SnGeSe4 (Cmmm)

SnGeSe4 was built from SnGeO4 (Cmmm; itself made from SnO2 by substitution) by replacing O by Se.

How was it computed?
Structure relaxed by PBE in the program GPAW. Relaxed separately: the machine-learned potential MACE-MPA-0.

Computing times, on virtual CPUs of a shared server
Method | k-points | One run
PBE (GPAW) | 7×7×11 | 2.8 min on 4 CPUs
TPSS (VASP) | 7×7×11 | not given
MACE-MPA-0 | n/a | under 1 s on 1 CPU
One run is the wall time to compute the 6-atom cell from scratch, at fixed geometry with those k-points, plus any analysis of its bands, orbitals and charges, which differs between methods.

A machine-learned potential finds that this structure, once disturbed, distorts and gains at least 158 meV per atom. The density of states is a broadened average over interpolated bands, and can be 20% or more from the value at the Fermi level itself.

Where are the atoms?
The crystal is orthorhombic (Cmmm). Its primitive cell in JSON:
{"lattice_angstrom": [[4.5228, -4.4969, 0.0], [4.5228, 4.4969, 0.0], [0.0, 0.0, 3.9286]], "species": ["Se", "Se", "Se", "Se", "Ge", "Sn"], "fractional": [[0.2015, 0.2015, 0.5], [0.7985, 0.7985, 0.5], [0.6857, 0.3143, 0.0], [0.3143, 0.6857, 0.0], [0.5, 0.5, 0.5], [0.0, 0.0, 0.0]]}

What is known of its stability?
At 0 K, local-orbital PBEsol in the program SIESTA finds it unstable, with imaginary vibration at the zone centre (down to 83i cm⁻¹).

What does the calculation predict?
Property | PBE | MACE-MPA-0
Formation energy (eV/atom) | −0.030 | −0.041
Volume per atom (Å³) | 26.63 | 26.33
Density of states at E_F (states/eV per atom) | 0.45 | n/a
Highest phonon at Γ (cm⁻¹) | n/a | 161

It has no band gap in PBE, and the states at the Fermi level are mainly Se p. Local-orbital PBEsol in the program SIESTA disagrees on the highest TO phonon at Γ, giving 206 cm⁻¹.